Trigonal Ga5NAs4 from first principles

Ga5NAs4 was modelled from Ga5PAs4 (R3m; itself made from GaAs by substitution) by replacing P by N.

How was it computed?
Structure relaxed by PBE in the program VASP. Relaxed separately: the machine-learned potential PET-OMat-S.

Computing times, on virtual CPUs of a shared server
Method | k-points | One run
PBE (VASP) | 8×8×8 | 3.4 min on 2 CPUs
LAK (VASP) | 8×8×8 | 5.4 min on 8 CPUs
PET-OMat-S | n/a | under 1 s on 1 CPU
One run is the wall time to compute the 10-atom cell from scratch, at fixed geometry with those k-points, plus any analysis of its bands, orbitals and charges, which differs between methods.

A machine-learned potential finds that this structure, once disturbed, distorts and gains at least 45 meV per atom. The density of states is a broadened average over interpolated bands, and can be 20% or more from the value at the Fermi level itself.

Where are the atoms?
The crystal is trigonal (R3m). Its primitive cell in POSCAR format:
Ga5NAs4
1.0
1.963 -3.3999 0
-1.963 -3.3999 0
0 2.2666 -15.9871
N Ga As
1 5 4
Direct
0.449 0.449 0.3471
0.0039 0.0039 0.0117
0.4082 0.4082 0.2245
0.7928 0.7928 0.3783
0.1964 0.1964 0.5891
0.6001 0.6001 0.8002
0.0552 0.0552 0.1657
0.8447 0.8447 0.5342
0.2481 0.2481 0.7443
0.6517 0.6517 0.9551

What does the calculation predict?
Formation energy (eV/atom): PBE gives −0.177, PET-OMat-S gives −0.177
Volume per atom (Å³): PBE gives 21.34, PET-OMat-S gives 21.33
Bulk modulus (GPa): PET-OMat-S gives 66
Density of states at E_F (states/eV per atom): PBE gives 0.08

It has no band gap in PBE.

What is known of its stability?
At 0 K, PET-OMat-S finds it unstable, with imaginary vibration in a supercell of 40 atoms (down to 76i cm⁻¹).